Relaxed structures: Pt2Si3C3Sn2

One point defect at a time was put into Pt2Si3C3Sn2: C vacancy (next to 1 Si); C vacancy (next to 3 Si). The perfect cell has 40 atoms. Its lattice was held, and the atoms relaxed.

Pt2Si3C3Sn2 (P3m1), relaxed in PBEsol:
{"group": "P3m1", "cell": {"a": 3.203, "c": 16.556}, "sites": [["C", "1b", "1/3", "2/3", 0.1051], ["C", "1b", "1/3", "2/3", 0.4034], ["C", "1c", "2/3", "1/3", 0.2539], ["Pt", "1a", 0, 0, 0.6515], ["Pt", "1c", "2/3", "1/3", 0.8803], ["Si", "1a", 0, 0, 0.793], ["Si", "1b", "1/3", "2/3", 0.2161], ["Si", "1c", "2/3", "1/3", 0.3676], ["Sn", "1b", "1/3", "2/3", 0.5366], ["Sn", "1c", "2/3", "1/3", 0.0424]]}

A neutral C vacancy (next to 1 Si) in Pt2Si3C3Sn2 (P3m1), 40-atom cell, relaxed in PBEsol:
{"group": "P3m1", "cell": {"a": 6.405, "c": 16.556}, "sites": [["C", "1a", 0, 0, 0.5973], ["C", "1c", "2/3", "1/3", 0.7463], ["C", "3d", 0.0001, 0.5001, 0.5974], ["C", "3d", 0.1671, 0.3341, 0.7471], ["C", "3d", 0.5003, 0.0005, 0.8951], ["Pt", "1b", "1/3", "2/3", 0.3486], ["Pt", "1c", "2/3", "1/3", 0.1191], ["Pt", "3d", 0.1675, 0.335, 0.1208], ["Pt", "3d", "1/3", "1/6", 0.3477], ["Si", "1a", 0, 0, 0.7768], ["Si", "1b", "1/3", "2/3", 0.2075], ["Si", "1c", "2/3", "1/3", 0.6324], ["Si", "3d", 0.1668, 0.3336, 0.6318], ["Si", "3d", 0.3358, 0.1679, 0.2063], ["Si", "3d", 0.5012, 0.0023, 0.7849], ["Sn", "1a", 0, 0, 0.4629], ["Sn", "1c", "2/3", "1/3", 0.958], ["Sn", "3d", 0.1646, 0.3291, 0.9578], ["Sn", "3d", 0.5005, 0.0009, 0.4632]]}

A neutral C vacancy (next to 3 Si) in Pt2Si3C3Sn2 (P3m1), 40-atom cell, relaxed in PBEsol:
{"group": "P3m1", "cell": {"a": 6.405, "c": 16.556}, "sites": [["C", "1a", 0, 0, 0.8927], ["C", "1c", "2/3", "1/3", 0.7441], ["C", "3d", 0.1668, 0.3337, 0.7438], ["C", "3d", 0.5011, 0.0022, 0.8941], ["C", "3d", 0.5012, 0.0023, 0.5931], ["Pt", "1b", "1/3", "2/3", 0.3479], ["Pt", "1c", "2/3", "1/3", 0.1247], ["Pt", "3d", 0.1652, 0.3304, 0.1195], ["Pt", "3d", 0.2955, 0.1478, 0.35], ["Si", "1a", 0, 0, 0.782], ["Si", "1b", "1/3", "2/3", 0.2055], ["Si", "1c", "2/3", "1/3", 0.6306], ["Si", "3d", 0.1779, 0.3558, 0.6308], ["Si", "3d", 0.3272, 0.1636, 0.2094], ["Si", "3d", 0.5014, 0.0028, 0.7834], ["Sn", "1a", 0, 0, 0.4964], ["Sn", "1c", "2/3", "1/3", 0.9596], ["Sn", "3d", 0.1666, 0.3331, 0.9565], ["Sn", "3d", 0.5033, 0.0065, 0.4587]]}
